Relaxed structures: K2CdPbO4

One point defect at a time was put into K2CdPbO4: K vacancy (site 2 of 2); Pb vacancy; H interstitial. The perfect cell has 32 atoms. Its lattice was held, and the atoms relaxed.

K2CdPbO4 (P2/m), relaxed in r2SCAN:
{"group": "P2/m", "cell": {"a": 5.891, "b": 3.425, "c": 6.406, "beta": 107.63}, "sites": [["Cd", "1g", 0.5, 0, 0.5], ["K", "1a", 0, 0, 0], ["K", "1e", 0.5, 0.5, 0], ["O", "2m", 0.2205, 0, 0.6964], ["O", "2n", 0.247, 0.5, 0.3116], ["Pb", "1f", 0, 0.5, 0.5]]}

A neutral K vacancy (site 2 of 2) in K2CdPbO4 (P2/m), 32-atom cell, spin-polarized, relaxed in r2SCAN:
{"group": "C2/m", "cell": {"a": 11.783, "b": 13.702, "c": 7.272, "beta": 122.91}, "sites": [["Cd", "8j", 0.2496, 0.1249, 0.5015], ["K", "2b", 0, 0.5, 0], ["K", "4g", 0, 0.241, 0], ["K", "8j", 0.2401, 0.1206, 0.0028], ["O", "4i", 0.2141, 0.5, 0.6721], ["O", "4i", 0.2216, 0, 0.6903], ["O", "8j", 0.0081, 0.3736, 0.3014], ["O", "8j", 0.0142, 0.1264, 0.3146], ["O", "8j", 0.222, 0.2505, 0.6881], ["Pb", "2c", 0, 0, 0.5], ["Pb", "2d", 0, 0.5, 0.5], ["Pb", "4h", 0, 0.2504, 0.5]]}

A neutral K vacancy (site 2 of 2) in K2CdPbO4 (P2/m), 32-atom cell, spin-polarized, relaxed in PBEsol:
{"group": "C2/m", "cell": {"a": 11.778, "b": 13.68, "c": 7.23, "beta": 123.03}, "sites": [["Cd", "8j", 0.2497, 0.125, 0.5019], ["K", "2b", 0, 0.5, 0], ["K", "4g", 0, 0.2412, 0], ["K", "8j", 0.2404, 0.1208, 0.0028], ["O", "4i", 0.2149, 0.5, 0.6732], ["O", "4i", 0.2221, 0, 0.6917], ["O", "8j", 0.0083, 0.3737, 0.2994], ["O", "8j", 0.0145, 0.1265, 0.3128], ["O", "8j", 0.2226, 0.2506, 0.6895], ["Pb", "2c", 0, 0, 0.5], ["Pb", "2d", 0, 0.5, 0.5], ["Pb", "4h", 0, 0.2505, 0.5]]}

A neutral Pb vacancy in K2CdPbO4 (P2/m), 32-atom cell, spin-polarized, relaxed in r2SCAN:
{"group": "C2/m", "cell": {"a": 11.783, "b": 13.702, "c": 7.272, "beta": 122.91}, "sites": [["Cd", "8j", 0.2458, 0.3755, 0.4822], ["K", "2a", 0, 0, 0], ["K", "2b", 0, 0.5, 0], ["K", "4g", 0, 0.2352, 0], ["K", "8j", 0.2381, 0.3797, 0.9722], ["O", "4i", 0.2202, 0, 0.7078], ["O", "4i", 0.2484, 0.5, 0.6771], ["O", "8j", 0.0188, 0.1226, 0.3158], ["O", "8j", 0.0235, 0.3538, 0.2921], ["O", "8j", 0.2225, 0.2446, 0.696], ["Pb", "2c", 0, 0, 0.5], ["Pb", "4h", 0, 0.2542, 0.5]]}

A neutral Pb vacancy in K2CdPbO4 (P2/m), 32-atom cell, spin-polarized, relaxed in PBEsol:
{"group": "C2/m", "cell": {"a": 11.778, "b": 13.68, "c": 7.23, "beta": 123.03}, "sites": [["Cd", "8j", 0.2461, 0.3758, 0.4833], ["K", "2a", 0, 0, 0], ["K", "2b", 0, 0.5, 0], ["K", "4g", 0, 0.2363, 0], ["K", "8j", 0.2372, 0.3798, 0.9698], ["O", "4i", 0.2215, 0, 0.7107], ["O", "4i", 0.2475, 0, 0.3192], ["O", "8j", 0.0179, 0.123, 0.3138], ["O", "8j", 0.0237, 0.3546, 0.292], ["O", "8j", 0.2238, 0.2443, 0.6965], ["Pb", "2c", 0, 0, 0.5], ["Pb", "4h", 0, 0.2541, 0.5]]}

A neutral H interstitial in K2CdPbO4 (P2/m), 32-atom cell, relaxed in r2SCAN:
33
Lattice="3.9423 0 6.1109 -5.8914 6.8509 -0.0085 -5.8914 -6.8509 -0.0085" pbc="T T T"
K -5.837 -3.392 -0.009
K -3.008 1.827 0.022
O -4.861 4.949 1.51
O -1.919 -3.454 1.8
O -5.06 -1.673 1.844
O -7.865 0.025 1.841
O -1.894 0.08 1.783
O -5.05 1.723 1.829
O -1.88 3.456 1.82
H -4.226 5.623 1.779
O -4.991 -5.16 1.889
Cd -3.939 -3.367 3.003
Pb -6.906 -1.677 2.99
Cd -3.941 0.021 2.99
Pb -0.971 1.737 3.004
Pb -6.853 1.755 3.004
Cd -3.904 3.373 3.032
Pb -1.037 -1.687 3.058
Cd -3.852 -6.616 3.279
O -2.892 5.189 4.127
O -5.99 -3.389 4.178
O -2.892 -1.681 4.205
O -5.992 0.015 4.187
O -0.011 0.078 4.241
O -2.808 1.694 4.156
O -5.894 3.412 4.205
O -2.746 -5.003 4.266
K -4.784 -1.731 5.9
K -2.039 3.399 5.99
K -1.954 -6.821 6.068
K 0.986 -1.686 6.087
K -1.968 0.027 6.071
K -4.925 1.677 6.078

A neutral H interstitial in K2CdPbO4 (P2/m), 32-atom cell, relaxed in PBEsol:
33
Lattice="3.9363 0 6.0648 -5.8889 6.84 -0.0044 -5.8889 -6.84 -0.0044" pbc="T T T"
K -5.826 -3.385 0
K -2.99 1.792 0.019
O -4.986 4.938 1.532
O -1.908 -3.421 1.787
O -5.025 -1.674 1.827
O -7.837 0.039 1.813
O -1.875 0.03 1.77
O -5.012 1.729 1.803
O -1.878 3.441 1.787
H -4.48 5.719 1.834
O -4.96 -5.171 1.86
Cd -3.932 -3.364 2.996
Pb -6.886 -1.678 2.97
Pb -1.047 -1.698 3.036
Cd -3.933 0.017 2.98
Pb -0.959 1.721 2.976
Pb -6.829 1.755 2.981
Cd -3.889 3.377 3
Cd -3.809 -6.595 3.247
O -2.812 1.683 4.131
O -2.896 5.182 4.093
O -2.745 -4.986 4.25
O -5.972 -3.397 4.168
O -2.888 -1.682 4.203
O -5.973 0.019 4.18
O 0.004 0.021 4.18
O -5.889 3.443 4.172
K -4.818 -1.721 5.91
K -2.04 3.381 5.928
K -1.966 -6.802 5.999
K 0.993 -1.69 6.038
K -1.95 0.022 6.027
K -4.914 1.691 6.034
